Computed properties of FeCoP2S6 (C2)

The starting structure is that of FePS3 (C2/m), with half of the Fe replaced by Co in one ordered arrangement.

Method
Structure relaxed by rev-vdW-DF2 in the program VASP.

Computing times, on virtual CPUs of a shared server
Method | k-points | One run
rev-vdW-DF2 (VASP) | 6×6×4 | 2.9 min on 8 CPUs
One run is the wall time to compute the 10-atom cell from scratch, at fixed geometry with those k-points, plus any analysis of its bands, orbitals and charges, which differs between methods.

The formation energy's elemental references include orthorhombic P and the S8 molecule. Bulk FeCoP2S6 was computed with parallel spins. At its relaxed geometry under rev-vdW-DF2, one antiparallel start ends within 15 meV per magnetic atom, so the true order is left open.

Structure
Monoclinic, C2 (No. 5), with a = 5.788 Å, b = 10.061 Å, c = 6.540 Å, β = 108.1°
P 4c (0.053, 0.0013, 0.176)
S 4c (0.222, 0.5059, 0.231), 4c (0.255, 0.1716, 0.254), 4c (0.241, 0.8241, 0.246)
Fe 2a (0, 0.3192, 0)
Co 2a (0, 0.6750, 0)

Fe has 6 S at 2.37 to 2.52 Å; Co has 6 S at 2.32 to 2.49 Å.

Properties
Property | rev-vdW-DF2
Formation energy (eV/atom) | −0.329
Spin moment per atom (μB) | 0.50
Volume per atom (Å³) | 18.10

It has no band gap in rev-vdW-DF2.